Relaxed structures: Ba2MnMoO6

One point defect at a time was put into Ba2MnMoO6: Ba vacancy; Mo interstitial. The perfect cell has 30 atoms. Its lattice was held, and the atoms relaxed.

Ba2MnMoO6 (I4/mmm), spin-polarized, relaxed in PBE (VASP):
{"group": "I4/mmm", "cell": {"a": 5.831, "c": 8.247}, "sites": [["Ba", "4d", 0, 0.5, 0.25], ["Mn", "2b", 0, 0, 0.5], ["Mo", "2a", 0, 0, 0], ["O", "4e", 0, 0, 0.2354], ["O", "8h", 0.2373, 0.2373, 0]]}

A neutral Ba vacancy in Ba2MnMoO6 (I4/mmm), 30-atom cell, spin-polarized, relaxed in PBE (VASP):
{"group": "I-4m2", "cell": {"a": 5.831, "c": 24.74}, "sites": [["Ba", "2d", 0, 0.5, 0.75], ["Ba", "4f", 0, 0.5, 0.087], ["Ba", "4f", 0, 0.5, 0.5833], ["Mn", "2a", 0, 0, 0], ["Mn", "4e", 0, 0, 0.3344], ["Mo", "2b", 0, 0, 0.5], ["Mo", "4e", 0, 0, 0.1733], ["O", "4e", 0, 0, 0.0761], ["O", "4e", 0, 0, 0.2469], ["O", "4e", 0, 0, 0.4196], ["O", "8g", 0.235, 0.235, 0.5], ["O", "16j", 0.2286, 0.2374, 0.8362]]}

A neutral Mo interstitial in Ba2MnMoO6 (I4/mmm), 30-atom cell, spin-polarized, relaxed in PBE (VASP) (doubtful):
{"group": "Imm2", "cell": {"a": 5.831, "b": 24.74, "c": 5.831}, "sites": [["Ba", "4d", 0, 0.0881, 0.4886], ["Ba", "4d", 0, 0.2473, 0.4929], ["Ba", "4d", 0, 0.3941, 0.505], ["Mn", "2b", 0, 0.5, 0.4179], ["Mn", "4d", 0, 0.3317, 0.9968], ["Mo", "2a", 0, 0, 0.9738], ["Mo", "2b", 0, 0.5, 0.9722], ["Mo", "4d", 0, 0.1688, 0.9915], ["O", "4c", 0.2192, 0.5, 0.6958], ["O", "4c", 0.246, 0, 0.7156], ["O", "4d", 0, 0.0854, 0.9852], ["O", "4d", 0, 0.2458, 0.9887], ["O", "4d", 0, 0.4203, 0.9815], ["O", "8e", 0.2327, 0.1689, 0.2367], ["O", "8e", 0.2374, 0.1685, 0.7515]]}
